NbWGaC (Pm)

This crystal was derived from Ta2GaC (R3m) by making a 1 + 1 superlattice of Ta and Nb (11-20) planes (on the ordered crystal's own axes), then replacing Ta by W.

Method
Structure relaxed by r2SCAN in the program VASP. Relaxed separately: the machine-learned potential PET-MAD-S 1.6.

Computing times, on virtual CPUs of a shared Intel Xeon server
Method | k-points | One run
r2SCAN (VASP) | 11×7×5 | not given
r2SCAN (GPAW) | 11×7×5 | 4.2 min on 8 CPUs
MS2 (VASP) | 11×7×5 | not given
MVS (VASP) | 11×7×5 | not given
PET-MAD-S 1.6 | n/a | under 1 s on 1 CPU
One run is the wall time to compute the 8-atom cell from scratch, at fixed geometry with those k-points, plus any analysis of its bands, orbitals and charges, which differs between methods.

The formation energy's elemental references include diamond-cubic C. The density of states is a broadened average over interpolated bands, and can be 20% or more from the value at the Fermi level itself.

Structure
The crystal is monoclinic (Pm). Its primitive cell in extended XYZ format, in Å:
8
Lattice="0 0 -3.0832 1.3398 -5.1574 0 -6.9157 0.0297 0" pbc="T T T"
C -4.867 -3.107 0
C -5.531 -0.535 -1.542
Ga -1.587 -2.362 0
Ga -0.974 -4.705 -1.542
Nb -0.072 -0.029 0
Nb -4.074 -1.066 0
W -6.21 -2.524 -1.542
W -3.521 -3.695 -1.542

Properties
Property | r2SCAN | PET-MAD-S 1.6
Formation energy (eV/atom) | −0.308 | −0.304
Volume per atom (Å³) | 13.73 | 13.71
Bulk modulus (GPa) | n/a | 196
Density of states at E_F (states/eV per atom) | 0.44 | n/a

It has no band gap in r2SCAN, and the states at the Fermi level are mainly W d and Nb d.

Stability
At 0 K, PET-MAD-S 1.6 finds no imaginary vibration in a supercell of 32 atoms.